Relaxed structures: NiCu

Films of NiCu with (001) faces were cut to different thicknesses. Each has the bulk's composition, and bare surfaces. The in-plane lattice was held at the bulk's, and all atoms relaxed.

The (001) surface of NiCu (P4/nmm), 7.0 Å film, spin-polarized, relaxed in PBEsol (GPAW):
4
Lattice="2.4822 0 0 0 2.4822 0 0 0 18.2217" pbc="T T F"
Cu 0 1.241 6.533
Ni 1.241 0 8.267
Ni 0 1.241 9.955
Cu 1.241 0 11.689

The (001) surface of NiCu (P4/nmm), 14.1 Å film, spin-polarized, relaxed in PBEsol (GPAW):
8
Lattice="2.4822 0 0 0 2.4822 0 0 0 25.2656" pbc="T T F"
Cu 0 1.241 6.516
Ni 1.241 0 8.252
Ni 0 1.241 9.934
Cu 1.241 0 11.716
Cu 0 1.241 13.549
Ni 1.241 0 15.331
Ni 0 1.241 17.014
Cu 1.241 0 18.75

The (001) surface of NiCu (P4/nmm), 21.1 Å film, spin-polarized, relaxed in PBEsol (GPAW):
12
Lattice="2.4822 0 0 0 2.4822 0 0 0 32.3094" pbc="T T F"
Cu 0 1.241 6.499
Ni 1.241 0 8.236
Ni 0 1.241 9.918
Cu 1.241 0 11.701
Cu 0 1.241 13.535
Ni 1.241 0 15.317
Ni 0 1.241 16.993
Cu 1.241 0 18.775
Cu 0 1.241 20.608
Ni 1.241 0 22.391
Ni 0 1.241 24.073
Cu 1.241 0 25.81
